Monoclinic MgZn3Hg2Te2Se4 from first principles

MgZn3Hg2Te2Se4 was derived from MgZn5S2Se4 (Cm; itself made from ZnSe by substitution) by replacing 40% of the Zn by Cd in an ordered pattern, then replacing Cd by Hg, then replacing S by Te.

How was it computed?
We optimised the atoms and lattice with plane-wave HSE06 in VASP, keeping the symmetry. For comparison we relaxed it with r2SCAN (VASP).

Computing times, on virtual CPUs of a shared Intel Xeon server
Method | k-points | One run
HSE06 (VASP) | 3×2×3 | 4.3 min on 16 CPUs
r2SCAN (VASP) | 6×4×6 | 3.3 min on 16 CPUs
One run is the wall time to compute the 12-atom cell from scratch, at fixed geometry with those k-points, plus any analysis of its bands, orbitals and charges, which differs between methods. Semilocal runs correct the energies, forces and stresses of HSE06 (VASP) for a coarse k-mesh, and a single run's time leaves them out.

Spin-orbit coupling is left out of the properties listed below, though the crystal holds Hg and Te. The HSE06 k-mesh is coarse, which can put its gap about 0.1 eV off.

What does the calculation predict?
Band gap (eV): HSE06 gives 1.18, r2SCAN gives 0.70
Formation energy (eV/atom): HSE06 gives −0.661, r2SCAN gives −0.624
Volume per atom (Å³): HSE06 gives 27.64, r2SCAN gives 27.45

In HSE06 the gap is direct; the valence edge is mainly Te p; the conduction edge is mainly Se s, Hg s and Zn s. PBEsol in the program VASP disagrees on the band gap, giving 0.23 eV. Local-orbital optB88-vdW in the program SIESTA disagrees on the band gap, giving 0.37 eV.

What is known of its stability?
At 0 K, the machine-learned potential PET-OMAD-S finds no imaginary vibration in a supercell of 48 atoms.

Where are the atoms?
data_MgZn3Hg2Te2Se4
_symmetry_space_group_name_H-M 'Cm'
_symmetry_Int_Tables_number 8
_cell_length_a 22.193
_cell_length_b 4.27
_cell_length_c 7.001
_cell_angle_alpha 90
_cell_angle_beta 90.24
_cell_angle_gamma 90
loop_
_atom_site_label
_atom_site_fract_x
_atom_site_fract_y
_atom_site_fract_z
Mg1 0.212 0 0.5183
Te1 0.7788 0 0.6382
Te2 0.2269 0 0.1267
Hg1 0.107 0 0.9935
Zn1 0.5518 0 0.4954
Zn2 0.7873 0 0.0118
Zn3 0.446 0 0.9944
Hg2 0.8951 0 0.4856
Se1 0.1009 0 0.608
Se2 0.5483 0 0.1374
Se3 0.4509 0 0.6371
Se4 0.8951 0 0.1036